Relaxed structures: Al4C3

In strained Al4C3, one C atom in 12 (4-fold site) was replaced by B, N or Si. All runs used one cell of 28 atoms, in which the atoms and the lattice normal to the strained plane relaxed.

Al4C3 (R-3m), under -1.5% of biaxial strain in the (0001) plane, relaxed in PBEsol (VASP):
{"group": "R-3m", "cell": {"a": 3.289, "c": 25.097}, "sites": [["Al", "6c", 0, 0, 0.2065], ["Al", "6c", 0, 0, 0.37], ["C", "3b", 0, 0, 0.5], ["C", "6c", 0, 0, 0.283]]}

Al4C3 (R-3m), under -1.5% of biaxial strain in the (0001) plane, relaxed in LDA (GPAW):
{"group": "R-3m", "cell": {"a": 3.289, "c": 24.856}, "sites": [["Al", "6c", 0, 0, 0.2064], ["Al", "6c", 0, 0, 0.37], ["C", "3b", 0, 0, 0.5], ["C", "6c", 0, 0, 0.2831]]}

Al4C3 (R-3m), under -1.5% of biaxial strain in the (0001) plane, relaxed in r2SCAN (VASP):
{"group": "R-3m", "cell": {"a": 3.289, "c": 25.012}, "sites": [["Al", "6c", 0, 0, 0.2065], ["Al", "6c", 0, 0, 0.3699], ["C", "3b", 0, 0, 0.5], ["C", "6c", 0, 0, 0.283]]}

B substituting for C (4-fold site) in Al4C3 (R-3m), under -1.5% of biaxial strain in the (0001) plane, 1 in 12, relaxed in PBEsol (VASP):
{"group": "R3m", "cell": {"a": 6.577, "c": 25.403}, "sites": [["Al", "3a", 0, 0, 0.1318], ["Al", "3a", 0, 0, 0.2969], ["Al", "3a", 0, 0, 0.7076], ["Al", "3a", 0, 0, 0.8696], ["Al", "9b", 0.0022, 0.5011, 0.7068], ["Al", "9b", 0.0024, 0.5012, 0.2942], ["Al", "9b", 0.1672, 0.3343, 0.4621], ["Al", "9b", 0.1715, 0.3429, 0.202], ["B", "3a", 0, 0, 0.2187], ["C", "3a", 0, 0, 0.0002], ["C", "3a", 0, 0, 0.7839], ["C", "9b", 0.1674, 0.3347, 0.1161], ["C", "9b", 0.1676, 0.3351, 0.5512], ["C", "9b", 0.1685, 0.3369, 0.3354]]}

B substituting for C (4-fold site) in Al4C3 (R-3m), under -1.5% of biaxial strain in the (0001) plane, 1 in 12, relaxed in r2SCAN (VASP):
{"group": "R3m", "cell": {"a": 6.577, "c": 25.319}, "sites": [["Al", "3a", 0, 0, 0.132], ["Al", "3a", 0, 0, 0.2968], ["Al", "3a", 0, 0, 0.7075], ["Al", "3a", 0, 0, 0.8695], ["Al", "9b", 0.002, 0.501, 0.7068], ["Al", "9b", 0.002, 0.501, 0.2943], ["Al", "9b", 0.1672, 0.3344, 0.4623], ["Al", "9b", 0.1714, 0.3427, 0.2019], ["B", "3a", 0, 0, 0.2187], ["C", "3a", 0, 0, 0.0003], ["C", "3a", 0, 0, 0.7837], ["C", "9b", 0.1675, 0.3349, 0.5512], ["C", "9b", 0.1675, 0.3349, 0.116], ["C", "9b", 0.1684, 0.3368, 0.3354]]}

N substituting for C (4-fold site) in Al4C3 (R-3m), under -1.5% of biaxial strain in the (0001) plane, 1 in 12, spin-polarized, relaxed in PBEsol (VASP):
{"group": "R3m", "cell": {"a": 6.577, "c": 25.027}, "sites": [["Al", "3a", 0, 0, 0.1186], ["Al", "3a", 0, 0, 0.2967], ["Al", "3a", 0, 0, 0.7057], ["Al", "3a", 0, 0, 0.8713], ["Al", "9b", 0.0015, 0.5008, 0.2951], ["Al", "9b", 0.0058, 0.5029, 0.8698], ["Al", "9b", 0.1678, 0.3356, 0.464], ["Al", "9b", 0.1709, 0.3419, 0.0398], ["C", "3a", 0, 0, 0.0027], ["C", "3a", 0, 0, 0.7828], ["C", "9b", 0.0002, 0.5001, 0.2176], ["C", "9b", 0.001, 0.5005, 0.0002], ["C", "9b", 0.1667, 0.3334, 0.1178], ["N", "3a", 0, 0, 0.2217]]}

N substituting for C (4-fold site) in Al4C3 (R-3m), under -1.5% of biaxial strain in the (0001) plane, 1 in 12, spin-polarized, relaxed in r2SCAN (VASP):
{"group": "R3m", "cell": {"a": 6.577, "c": 24.927}, "sites": [["Al", "3a", 0, 0, 0.1177], ["Al", "3a", 0, 0, 0.297], ["Al", "3a", 0, 0, 0.7055], ["Al", "3a", 0, 0, 0.8712], ["Al", "9b", 0.0022, 0.5011, 0.2952], ["Al", "9b", 0.0059, 0.503, 0.8696], ["Al", "9b", 0.1679, 0.3357, 0.4642], ["Al", "9b", 0.1718, 0.3436, 0.0397], ["C", "3a", 0, 0, 0.003], ["C", "3a", 0, 0, 0.7827], ["C", "9b", 0.0002, 0.5001, 0.7845], ["C", "9b", 0.0006, 0.5003, 0.0001], ["C", "9b", 0.1667, 0.3334, 0.551], ["N", "3a", 0, 0, 0.222]]}

Si substituting for C (4-fold site) in Al4C3 (R-3m), under -1.5% of biaxial strain in the (0001) plane, 1 in 12, relaxed in PBEsol (VASP):
{"group": "R3m", "cell": {"a": 6.577, "c": 25.974}, "sites": [["Al", "3a", 0, 0, 0.1314], ["Al", "3a", 0, 0, 0.3101], ["Al", "3a", 0, 0, 0.708], ["Al", "3a", 0, 0, 0.8678], ["Al", "9b", 0.0046, 0.5023, 0.2931], ["Al", "9b", 0.0152, 0.5076, 0.7074], ["Al", "9b", 0.1684, 0.3367, 0.4582], ["Al", "9b", 0.1839, 0.3677, 0.1981], ["C", "3a", 0, 0, 0.7834], ["C", "3a", 0, 0, 0.9997], ["C", "9b", 0.167, 0.3339, 0.1153], ["C", "9b", 0.1686, 0.3371, 0.551], ["C", "9b", 0.1701, 0.3403, 0.3387], ["Si", "3a", 0, 0, 0.226]]}

Si substituting for C (4-fold site) in Al4C3 (R-3m), under -1.5% of biaxial strain in the (0001) plane, 1 in 12, relaxed in LDA (GPAW):
{"group": "R3m", "cell": {"a": 6.577, "c": 25.707}, "sites": [["Al", "3a", 0, 0, 0.131], ["Al", "3a", 0, 0, 0.3102], ["Al", "3a", 0, 0, 0.708], ["Al", "3a", 0, 0, 0.868], ["Al", "9b", 0.005, 0.5025, 0.2931], ["Al", "9b", 0.0149, 0.5074, 0.7073], ["Al", "9b", 0.1684, 0.3368, 0.4586], ["Al", "9b", 0.1835, 0.367, 0.1983], ["C", "3a", 0, 0, 0.7836], ["C", "3a", 0, 0, 0.9998], ["C", "9b", 0.1671, 0.3342, 0.1154], ["C", "9b", 0.1684, 0.3368, 0.5507], ["C", "9b", 0.1703, 0.3406, 0.3386], ["Si", "3a", 0, 0, 0.2257]]}

Si substituting for C (4-fold site) in Al4C3 (R-3m), under -1.5% of biaxial strain in the (0001) plane, 1 in 12, relaxed in r2SCAN (VASP):
{"group": "R3m", "cell": {"a": 6.577, "c": 25.852}, "sites": [["Al", "3a", 0, 0, 0.1314], ["Al", "3a", 0, 0, 0.3094], ["Al", "3a", 0, 0, 0.708], ["Al", "3a", 0, 0, 0.8681], ["Al", "9b", 0.0042, 0.5021, 0.2929], ["Al", "9b", 0.0136, 0.5068, 0.7075], ["Al", "9b", 0.1684, 0.3367, 0.4592], ["Al", "9b", 0.1831, 0.3662, 0.1985], ["C", "3a", 0, 0, 0.7833], ["C", "3a", 0, 0, 0.9997], ["C", "9b", 0.1672, 0.3343, 0.1152], ["C", "9b", 0.1682, 0.3364, 0.5507], ["C", "9b", 0.1702, 0.3404, 0.3383], ["Si", "3a", 0, 0, 0.2253]]}
